Computed properties of BaSrPbV2O8 (R3m)

This crystal was built from Ba3V2O8 (R-3m) by replacing 33.3% of the Ba by Sr in an ordered pattern, then replacing 50% of the Ba by Pb in an ordered pattern.

How was it computed?
The geometry is from HSE06 (VASP, 520 eV cutoff) under symmetry constraints. Values from r2SCAN (VASP) and the machine-learned potential PET-MAD-S 1.6+D3(BJ) follow a separate relaxation.

Computing times, on virtual CPUs of a shared Intel Xeon server
Method | k-points | One run
HSE06 (VASP) | 3×3×3 | 9.9 min on 16 CPUs
r2SCAN (VASP) | 5×5×5 | 5.3 min on 2 CPUs
LAK (VASP) | 5×5×5 | 9.3 min on 1 CPU
DD-r2SCANH (VASP) | 3×3×3 | 7 min on 16 CPUs
PET-MAD-S 1.6+D3(BJ) | n/a | under 1 s on 1 CPU
One run is the wall time to compute the 13-atom cell from scratch, at fixed geometry with those k-points, plus any analysis of its bands, orbitals and charges, which differs between methods. One run of DD-r2SCANH (VASP) leaves out the run for its permittivity. Semilocal runs correct the energies, forces and stresses of HSE06 (VASP) for a coarse k-mesh, and a single run's time leaves them out.

A machine-learned potential finds that this structure, once disturbed, distorts and gains at least 18 meV per atom. Spin-orbit coupling is left out of the properties listed below, though the crystal holds Pb. The HSE06 k-mesh is coarse, which can put its gap about 0.05 eV off.

What does the calculation predict?
Property | HSE06 | r2SCAN | PET-MAD-S 1.6+D3(BJ)
Band gap (eV) | 5.02 | 3.95 | n/a
Formation energy (eV/atom) | −2.643 | −2.802 | n/a
Volume per atom (Å³) | 15.18 | 15.06 | 14.81
Harmonic-mean electron mass (m_e) | n/a | 1.163 | n/a

In HSE06 the gap is indirect; the valence edge is mainly O p.

What is known of its stability?
At 0 K, PET-MAD-S 1.6+D3(BJ) finds it unstable, with imaginary vibration at the zone centre (down to 116i cm⁻¹).

Where are the atoms?
The crystal is trigonal (R3m). Its primitive cell in fractional coordinates:
a, b, c = 5.714, 5.714, 7.718 Å; α, β, γ = 111.73°, 111.73°, 60°
O 0.3191 0.3191 0.9574
O 0.6759 0.6759 0.0278
O 0.7335 0.2425 0.7095
O 0.2675 0.7507 0.2858
O 0.7335 0.7335 0.7095
O 0.2675 0.2675 0.2858
O 0.2425 0.7335 0.7095
O 0.7507 0.2675 0.2858
V 0.4014 0.4014 0.2042
V 0.5962 0.5962 0.7886
Sr 0.001 0.001 0.003
Pb 0.2129 0.2129 0.6388
Ba 0.7981 0.7981 0.3944